Relaxed structures: Ag2SnSSe2

In Ag2SnSSe2, every Ag atom was replaced by Cu or Au. Each began in the structure of Ag2SnSSe2, and the atoms and the lattice relaxed within its symmetry.

Ag2SnSSe2 (Cmc21), relaxed in optB88-vdW (SIESTA):
{"group": "Cmc2_1", "cell": {"a": 12.687, "b": 7.48, "c": 6.996}, "sites": [["Ag", "8b", 0.1446, 0.1549, 0.0032], ["S", "4a", 0, 0.3481, 0.8508], ["Se", "8b", 0.1724, 0.1792, 0.3798], ["Sn", "4a", 0, 0.3317, 0.4806]]}

Cu2SnSSe2 (Cmc21), relaxed in PBEsol (our DFT code):
{"group": "Cmc2_1", "cell": {"a": 11.803, "b": 6.786, "c": 6.493}, "sites": [["Cu", "8b", 0.1595, 0.1734, 0.0029], ["S", "4a", 0, 0.317, 0.1146], ["Se", "8b", 0.1787, 0.1544, 0.6375], ["Sn", "4a", 0, 0.3236, 0.5072]]}

Cu2SnSSe2 (Cmc21), relaxed in optB88-vdW (SIESTA):
{"group": "Cmc2_1", "cell": {"a": 12.109, "b": 6.989, "c": 6.686}, "sites": [["Cu", "8b", 0.159, 0.1756, 0.0033], ["S", "4a", 0, 0.3192, 0.1149], ["Se", "8b", 0.178, 0.153, 0.6372], ["Sn", "4a", 0, 0.3223, 0.5065]]}

Au2SnSSe2 (Cmc21), relaxed in PBEsol (our DFT code):
{"group": "Cmc2_1", "cell": {"a": 14.074, "b": 8.177, "c": 6.005}, "sites": [["Au", "8b", 0.147, 0.0009, 0.0823], ["S", "4a", 0, 0.3603, 0.8358], ["Se", "8b", 0.1633, 0.2311, 0.3335], ["Sn", "4a", 0, 0.3519, 0.43]]}

Au2SnSSe2 (Cmc21), held on the lattice of Ag2SnSSe2, relaxed in r2SCAN (our DFT code):
{"group": "Cmc2_1", "cell": {"a": 12.661, "b": 7.354, "c": 6.855}, "sites": [["Au", "8b", 0.1224, 0.1575, 0.0202], ["S", "4a", 0, 0.3548, 0.8382], ["Se", "8b", 0.1722, 0.1646, 0.3773], ["Sn", "4a", 0, 0.3211, 0.4644]]}

Au2SnSSe2 (Cmc21), held on the lattice of Ag2SnSSe2, relaxed in PBEsol (our DFT code):
{"group": "Cmc2_1", "cell": {"a": 12.507, "b": 7.232, "c": 6.809}, "sites": [["Au", "8b", 0.1275, 0.1696, 0.0193], ["S", "4a", 0, 0.3536, 0.8412], ["Se", "8b", 0.1774, 0.1578, 0.3783], ["Sn", "4a", 0, 0.314, 0.461]]}

Au2SnSSe2 (Cmc21), held on the lattice of Ag2SnSSe2, relaxed in optB88-vdW (SIESTA):
{"group": "Cmc2_1", "cell": {"a": 12.713, "b": 7.473, "c": 6.998}, "sites": [["Au", "8b", 0.1244, 0.1738, 0.0209], ["S", "4a", 0, 0.3616, 0.8349], ["Se", "8b", 0.1785, 0.1562, 0.3807], ["Sn", "4a", 0, 0.3104, 0.4593]]}
